Relaxed structures: Zr3N4

The amount of Cu in Zr3N4 was varied, by putting it in place of one Zr atom in cells of 56, 28 and 14 atoms. In each cell the atoms and the lattice relaxed.

Cu substituting for Zr in Zr3N4 (I-43d), 4.17% Cu, relaxed in r2SCAN:
{"group": "I-4", "cell": {"a": 9.573, "c": 13.588}, "sites": [["Cu", "2b", 0, 0, 0.5], ["N", "8g", 0.0585, 0.3719, 0.4045], ["N", "8g", 0.0587, 0.8743, 0.1544], ["N", "8g", 0.0622, 0.3728, 0.9058], ["N", "8g", 0.0641, 0.8695, 0.6662], ["N", "8g", 0.1192, 0.8244, 0.4775], ["N", "8g", 0.1222, 0.3101, 0.7175], ["N", "8g", 0.1299, 0.3151, 0.2156], ["N", "8g", 0.1313, 0.8105, 0.9725], ["Zr", "2a", 0, 0, 0], ["Zr", "2c", 0, 0.5, 0.25], ["Zr", "2d", 0, 0.5, 0.75], ["Zr", "8g", 0.0549, 0.301, 0.5597], ["Zr", "8g", 0.0565, 0.3128, 0.0626], ["Zr", "8g", 0.0609, 0.8215, 0.3144], ["Zr", "8g", 0.0642, 0.8074, 0.8172], ["Zr", "8g", 0.2495, 0.25, 0.3715]]}

Cu substituting for Zr in Zr3N4 (I-43d), 4.17% Cu, relaxed in PBEsol:
{"group": "I-4", "cell": {"a": 9.463, "c": 13.467}, "sites": [["Cu", "2b", 0, 0, 0.5], ["N", "8g", 0.0537, 0.8744, 0.1523], ["N", "8g", 0.0539, 0.3726, 0.4019], ["N", "8g", 0.0559, 0.3736, 0.9033], ["N", "8g", 0.0591, 0.8691, 0.6629], ["N", "8g", 0.122, 0.817, 0.479], ["N", "8g", 0.1227, 0.3052, 0.7208], ["N", "8g", 0.129, 0.309, 0.2189], ["N", "8g", 0.1305, 0.8055, 0.9747], ["Zr", "2a", 0, 0, 0], ["Zr", "2c", 0, 0.5, 0.25], ["Zr", "2d", 0, 0.5, 0.75], ["Zr", "8g", 0.0572, 0.3035, 0.5602], ["Zr", "8g", 0.0584, 0.3133, 0.0626], ["Zr", "8g", 0.061, 0.821, 0.315], ["Zr", "8g", 0.0641, 0.8085, 0.8164], ["Zr", "8g", 0.2496, 0.2499, 0.3718]]}

Cu substituting for Zr in Zr3N4 (I-43d), 4.17% Cu, relaxed in r2SCAN+SOC:
{"group": "I-4", "cell": {"a": 9.574, "c": 13.588}, "sites": [["Cu", "2b", 0, 0, 0.5], ["N", "8g", 0.0584, 0.3719, 0.4045], ["N", "8g", 0.0587, 0.8742, 0.1544], ["N", "8g", 0.0622, 0.3728, 0.9058], ["N", "8g", 0.0641, 0.8695, 0.6662], ["N", "8g", 0.1192, 0.8244, 0.4775], ["N", "8g", 0.1222, 0.3101, 0.7176], ["N", "8g", 0.1298, 0.3151, 0.2157], ["N", "8g", 0.1312, 0.8104, 0.9725], ["Zr", "2a", 0, 0, 0], ["Zr", "2c", 0, 0.5, 0.25], ["Zr", "2d", 0, 0.5, 0.75], ["Zr", "8g", 0.0549, 0.301, 0.5597], ["Zr", "8g", 0.0565, 0.3128, 0.0626], ["Zr", "8g", 0.0609, 0.8215, 0.3145], ["Zr", "8g", 0.0642, 0.8074, 0.8172], ["Zr", "8g", 0.2495, 0.25, 0.3715]]}

Cu substituting for Zr in Zr3N4 (I-43d), 8.33% Cu, relaxed in r2SCAN:
{"group": "P-4", "cell": {"a": 6.755, "c": 6.806}, "sites": [["Cu", "1b", 0, 0, 0.5], ["N", "4h", 0.0528, 0.3047, 0.5405], ["N", "4h", 0.0705, 0.1934, 0.1689], ["N", "4h", 0.1862, 0.56, 0.9283], ["N", "4h", 0.3113, 0.5713, 0.3086], ["Zr", "1c", 0.5, 0.5, 0], ["Zr", "2g", 0, 0.5, 0.2345], ["Zr", "4h", 0.121, 0.2451, 0.861], ["Zr", "4h", 0.2522, 0.6481, 0.6191]]}

Cu substituting for Zr in Zr3N4 (I-43d), 8.33% Cu, relaxed in PBEsol:
{"group": "P-4", "cell": {"a": 6.677, "c": 6.749}, "sites": [["Cu", "1b", 0, 0, 0.5], ["N", "4h", 0.0563, 0.3131, 0.538], ["N", "4h", 0.0753, 0.1891, 0.174], ["N", "4h", 0.1815, 0.565, 0.935], ["N", "4h", 0.3175, 0.5752, 0.3046], ["Zr", "1c", 0.5, 0.5, 0], ["Zr", "2g", 0, 0.5, 0.2367], ["Zr", "4h", 0.1209, 0.245, 0.8616], ["Zr", "4h", 0.2514, 0.6428, 0.6202]]}

Cu substituting for Zr in Zr3N4 (I-43d), 8.33% Cu, relaxed in r2SCAN+SOC:
{"group": "P-4", "cell": {"a": 6.755, "c": 6.806}, "sites": [["Cu", "1b", 0, 0, 0.5], ["N", "4h", 0.0528, 0.3047, 0.5405], ["N", "4h", 0.0705, 0.1934, 0.1689], ["N", "4h", 0.1862, 0.56, 0.9283], ["N", "4h", 0.3113, 0.5713, 0.3086], ["Zr", "1c", 0.5, 0.5, 0], ["Zr", "2g", 0, 0.5, 0.2345], ["Zr", "4h", 0.121, 0.2451, 0.861], ["Zr", "4h", 0.2522, 0.6481, 0.6192]]}

Cu substituting for Zr in Zr3N4 (I-43d), 8.33% Cu, relaxed in HSE06:
{"group": "P-4", "cell": {"a": 6.728, "c": 6.78}, "sites": [["Cu", "1b", 0, 0, 0.5], ["N", "4h", 0.0515, 0.3004, 0.5396], ["N", "4h", 0.0706, 0.1937, 0.1678], ["N", "4h", 0.1859, 0.5606, 0.9269], ["N", "4h", 0.3106, 0.5714, 0.3085], ["Zr", "1c", 0.5, 0.5, 0], ["Zr", "2g", 0, 0.5, 0.2331], ["Zr", "4h", 0.1215, 0.2454, 0.8616], ["Zr", "4h", 0.2531, 0.6504, 0.6188]]}

Cu substituting for Zr in Zr3N4 (I-43d), 16.7% Cu, relaxed in r2SCAN:
{"group": "I-4", "cell": {"a": 6.657, "c": 6.909}, "sites": [["Cu", "2b", 0, 0, 0.5], ["N", "8g", 0.0521, 0.693, 0.4515], ["N", "8g", 0.0796, 0.8077, 0.828], ["Zr", "2d", 0, 0.5, 0.75], ["Zr", "8g", 0.1345, 0.7564, 0.1327]]}

Cu substituting for Zr in Zr3N4 (I-43d), 16.7% Cu, relaxed in PBEsol:
{"group": "I-4", "cell": {"a": 6.57, "c": 6.886}, "sites": [["Cu", "2b", 0, 0, 0.5], ["N", "8g", 0.0564, 0.6875, 0.4558], ["N", "8g", 0.0844, 0.8124, 0.8247], ["Zr", "2d", 0, 0.5, 0.75], ["Zr", "8g", 0.1309, 0.7553, 0.1326]]}

Cu substituting for Zr in Zr3N4 (I-43d), 16.7% Cu, relaxed in r2SCAN+SOC:
{"group": "I-4", "cell": {"a": 6.657, "c": 6.908}, "sites": [["Cu", "2b", 0, 0, 0.5], ["N", "8g", 0.0521, 0.693, 0.4515], ["N", "8g", 0.0796, 0.8077, 0.828], ["Zr", "2d", 0, 0.5, 0.75], ["Zr", "8g", 0.1345, 0.7564, 0.1327]]}
